Relaxed structures: AlSnS2

One point defect at a time was put into AlSnS2: Al-on-Sn antisite; C interstitial. The perfect cell has 28 atoms. Its lattice was held, and the atoms relaxed.

A neutral Al-on-Sn antisite in AlSnS2 (R-3m), 28-atom cell, relaxed in r2SCAN:
28
Lattice="-6.9482 -6.0174 0 -1.7371 9.026 0 1.7371 5.0145 -8.1011" pbc="T T T"
Al -5.18 5.056 -8.043
Al 0.015 8.052 -7.961
Al -1.805 11.053 -8.042
S -5.146 0.948 -6.884
S -5.192 7.105 -6.907
S -3.568 10.022 -6.897
S 0.002 4.045 -6.793
S -3.453 4.062 -6.759
S -1.764 7.029 -6.785
S -0.003 9.992 -6.339
Sn -5.03 0.969 -4.052
Al -6.874 3.219 -4.056
Sn -0.06 4.152 -4.1
Sn -1.828 7.018 -4.1
Sn -1.749 1.153 -4.005
Sn -3.565 4.089 -4.039
Sn -5.211 7.04 -4.046
S -6.952 3.956 -1.778
S -3.484 -1.972 -1.328
S -5.186 0.992 -1.344
S -1.751 1.044 -1.318
S -7.004 -1.939 -1.2
S -3.4 4.046 -1.219
S -1.772 6.935 -1.223
Al -5.214 3.029 -0.135
Al -1.732 9.012 -0.131
Al -5.23 -2.902 -0.017
Al -3.464 0.027 -0.004

A neutral Al-on-Sn antisite in AlSnS2 (R-3m), 28-atom cell, relaxed in PBEsol:
28
Lattice="-6.9042 -5.9792 0 -1.7261 8.9689 0 1.7261 4.9827 -8.063" pbc="T T T"
Al -5.171 5.009 -7.978
Al 0.003 7.997 -7.956
Al -1.767 10.978 -7.981
S -5.125 0.962 -6.834
S -5.166 7.061 -6.838
S -3.538 9.958 -6.835
S -3.436 4.005 -6.733
S 0.002 4.03 -6.749
S -1.755 6.991 -6.743
S -0.007 9.961 -6.388
Sn -0.046 4.099 -4.057
Sn -1.772 6.97 -4.053
Sn -5.032 0.953 -4.034
Sn -1.698 1.095 -4.013
Al -6.812 3.309 -4.036
Sn -3.565 4.019 -4.035
Sn -5.166 6.978 -4.032
S -6.912 3.973 -1.687
S -3.443 -1.96 -1.329
S -5.178 0.988 -1.336
S -1.747 1.039 -1.326
S -6.965 -1.927 -1.234
S -3.393 4.025 -1.242
S -1.752 6.909 -1.236
Al -5.193 -2.934 -0.077
Al -5.182 3.011 -0.115
Al -1.728 8.969 -0.113
Al -3.452 0.026 -0.003

A neutral C interstitial in AlSnS2 (R-3m), 28-atom cell, relaxed in r2SCAN:
{"group": "R3", "cell": {"a": 9.192, "c": 24.303}, "sites": [["Al", "3a", 0, 0, 0.0422], ["Al", "9b", 0.0424, 0.2342, 0.666], ["Al", "9b", 0.1474, 0.7184, 0.0007], ["C", "3a", 0, 0, 0.9622], ["S", "3a", 0, 0, 0.3866], ["S", "3a", 0, 0, 0.6111], ["S", "9b", 0.0495, 0.2584, 0.0582], ["S", "9b", 0.0539, 0.2407, 0.2807], ["S", "9b", 0.1361, 0.7062, 0.3837], ["S", "9b", 0.1634, 0.7071, 0.6099], ["Sn", "3a", 0, 0, 0.499], ["Sn", "9b", 0.0534, 0.261, 0.1708], ["Sn", "9b", 0.1383, 0.7022, 0.4963]]}

A neutral C interstitial in AlSnS2 (R-3m), 28-atom cell, relaxed in PBEsol:
{"group": "R3", "cell": {"a": 9.133, "c": 24.189}, "sites": [["Al", "3a", 0, 0, 0.0426], ["Al", "9b", 0.044, 0.235, 0.6657], ["Al", "9b", 0.1469, 0.7185, 0.0007], ["C", "3a", 0, 0, 0.9618], ["S", "3a", 0, 0, 0.387], ["S", "3a", 0, 0, 0.6105], ["S", "9b", 0.0494, 0.2602, 0.0587], ["S", "9b", 0.0542, 0.2404, 0.2802], ["S", "9b", 0.1369, 0.7074, 0.3844], ["S", "9b", 0.1629, 0.7071, 0.6099], ["Sn", "3a", 0, 0, 0.4985], ["Sn", "9b", 0.0515, 0.2524, 0.1708], ["Sn", "9b", 0.1391, 0.7067, 0.4962]]}
